Relaxed structures: SnSi3

One point defect at a time was put into SnSi3: Si vacancy (next to 1 Si and 3 Sn); Sn vacancy. The perfect cell has 32 atoms. Its lattice was held, and the atoms relaxed.

A neutral Si vacancy (next to 1 Si and 3 Sn) in SnSi3 (P-6m2), 32-atom cell, relaxed in r2SCAN (VASP):
{"group": "P3m1", "cell": {"a": 8.048, "c": 13.37}, "sites": [["Si", "1a", 0, 0, 0.0895], ["Si", "1a", 0, 0, 0.5572], ["Si", "1a", 0, 0, 0.9115], ["Si", "1c", "2/3", "1/3", 0.1441], ["Si", "1c", "2/3", "1/3", 0.8572], ["Si", "3d", 0.0001, 0.5001, 0.9108], ["Si", "3d", 0.0007, 0.5004, 0.0907], ["Si", "3d", 0.0022, 0.5011, 0.414], ["Si", "3d", 0.0024, 0.5012, 0.5885], ["Si", "3d", 0.1659, 0.3319, 0.8557], ["Si", "3d", 0.1663, 0.3327, 0.1462], ["Sn", "1c", "2/3", "1/3", 0.3401], ["Sn", "1c", "2/3", "1/3", 0.6619], ["Sn", "3d", 0.152, 0.304, 0.3444], ["Sn", "3d", 0.1586, 0.3173, 0.6584]]}

A neutral Si vacancy (next to 1 Si and 3 Sn) in SnSi3 (P-6m2), 32-atom cell, relaxed in PBE (VASP):
{"group": "P3m1", "cell": {"a": 8.108, "c": 13.449}, "sites": [["Si", "1a", 0, 0, 0.0896], ["Si", "1a", 0, 0, 0.5519], ["Si", "1a", 0, 0, 0.9118], ["Si", "1c", "2/3", "1/3", 0.1439], ["Si", "1c", "2/3", "1/3", 0.8579], ["Si", "3d", 0.0002, 0.5001, 0.9111], ["Si", "3d", 0.0009, 0.5004, 0.0909], ["Si", "3d", 0.0033, 0.5017, 0.5882], ["Si", "3d", 0.0036, 0.5018, 0.4138], ["Si", "3d", 0.1659, 0.3318, 0.8563], ["Si", "3d", 0.1663, 0.3326, 0.1461], ["Sn", "1c", "2/3", "1/3", 0.3406], ["Sn", "1c", "2/3", "1/3", 0.6621], ["Sn", "3d", 0.1494, 0.2988, 0.345], ["Sn", "3d", 0.157, 0.314, 0.6585]]}

A neutral Si vacancy (next to 1 Si and 3 Sn) in SnSi3 (P-6m2), 32-atom cell, relaxed in LDA (CP2K):
{"group": "P3m1", "cell": {"a": 7.946, "c": 13.185}, "sites": [["Si", "1a", 0, 0, 0.0901], ["Si", "1a", 0, 0, 0.5519], ["Si", "1a", 0, 0, 0.9113], ["Si", "1c", "2/3", "1/3", 0.1447], ["Si", "1c", "2/3", "1/3", 0.857], ["Si", "3d", 0.0004, 0.5002, 0.9105], ["Si", "3d", 0.001, 0.5005, 0.0915], ["Si", "3d", 0.0023, 0.5012, 0.4132], ["Si", "3d", 0.0024, 0.5012, 0.5891], ["Si", "3d", 0.1657, 0.3315, 0.8547], ["Si", "3d", 0.1662, 0.3323, 0.1479], ["Sn", "1c", "2/3", "1/3", 0.3406], ["Sn", "1c", "2/3", "1/3", 0.6618], ["Sn", "3d", 0.1504, 0.3008, 0.3458], ["Sn", "3d", 0.1578, 0.3156, 0.6573]]}

A neutral Sn vacancy in SnSi3 (P-6m2), 32-atom cell, relaxed in r2SCAN (VASP):
31
Lattice="8.0478 0 0 -4.0239 6.9696 0 0 0 13.3698" pbc="T T T"
Si 2.053 5.844 1.246
Si 0.009 2.348 1.259
Si 4.018 2.333 1.316
Si -1.997 5.822 1.259
Si 0.04 4.682 1.95
Si 6.05 1.193 2.028
Si 4.047 4.662 2.028
Si 1.97 1.15 2.095
Si 1.705 0.997 4.466
Sn 0.13 4.734 4.554
Sn 5.996 1.346 4.688
Sn 4.153 4.538 4.688
Si 0.182 2.366 5.547
Si -1.895 5.963 5.547
Si 2.136 5.893 5.607
Si 4.155 2.412 7.457
Si 0.126 2.335 7.897
Si -1.95 5.93 7.897
Si 2.103 5.873 7.938
Sn 2.252 1.313 8.843
Sn 6.038 1.288 8.844
Sn 4.124 4.604 8.844
Sn 0.057 4.692 8.857
Si 2.073 1.209 11.484
Si 6.072 1.216 11.494
Si 0.045 4.685 11.485
Si 4.078 4.669 11.494
Si 0.049 2.364 12.225
Si -1.963 5.85 12.225
Si 2.061 5.849 12.212
Si 4.055 2.354 12.282

A neutral Sn vacancy in SnSi3 (P-6m2), 32-atom cell, relaxed in PBE (VASP):
31
Lattice="8.1077 0 0 -4.0538 7.0215 0 0 0 13.4493" pbc="T T T"
Si 0.009 2.365 1.272
Si 4.05 2.351 1.323
Si -2.012 5.866 1.272
Si 2.068 5.888 1.255
Si 6.094 1.201 2.038
Si 0.039 4.717 1.958
Si 4.076 4.697 2.038
Si 1.989 1.161 2.108
Si 1.77 1.035 4.505
Sn 0.134 4.771 4.587
Sn 6 1.38 4.722
Sn 4.184 4.525 4.722
Si 0.18 2.374 5.569
Si 2.166 5.944 5.632
Si -1.919 6.01 5.569
Si 4.181 2.427 7.461
Si 0.128 2.344 7.934
Si -1.971 5.979 7.934
Si 2.12 5.918 7.977
Sn 2.278 1.328 8.901
Sn 6.071 1.304 8.898
Sn 4.154 4.625 8.898
Sn 0.052 4.724 8.905
Si 2.087 1.218 11.564
Si 6.117 1.226 11.573
Si 0.044 4.72 11.561
Si 4.109 4.704 11.573
Si 0.05 2.382 12.304
Si -1.977 5.893 12.304
Si 2.076 5.892 12.287
Si 4.085 2.371 12.358

A neutral Sn vacancy in SnSi3 (P-6m2), 32-atom cell, relaxed in LDA (CP2K):
31
Lattice="7.9457 0 0 -3.9729 6.8812 0 0 0 13.1853" pbc="T T T"
Si 2.03 5.772 1.243
Si 0.011 2.317 1.255
Si 3.968 2.304 1.295
Si -1.972 5.752 1.255
Si 0.039 4.623 1.935
Si 5.97 1.181 2.019
Si 3.997 4.599 2.019
Si 1.959 1.143 2.08
Si 1.798 1.051 4.447
Sn 0.122 4.671 4.505
Sn 5.863 1.351 4.641
Sn 4.091 4.421 4.641
Si 0.156 2.327 5.454
Si 2.114 5.82 5.508
Si -1.891 5.871 5.454
Si 4.094 2.376 7.313
Si 0.115 2.308 7.789
Si -1.927 5.846 7.789
Si 2.073 5.797 7.825
Sn 2.217 1.293 8.701
Sn 5.954 1.271 8.709
Sn 4.067 4.54 8.709
Sn 0.056 4.632 8.734
Si 2.049 1.196 11.311
Si 5.995 1.203 11.324
Si 0.047 4.627 11.326
Si 4.029 4.609 11.324
Si 2.039 5.778 12.042
Si 0.052 2.334 12.054
Si 4.007 2.326 12.103
Si -1.937 5.778 12.054
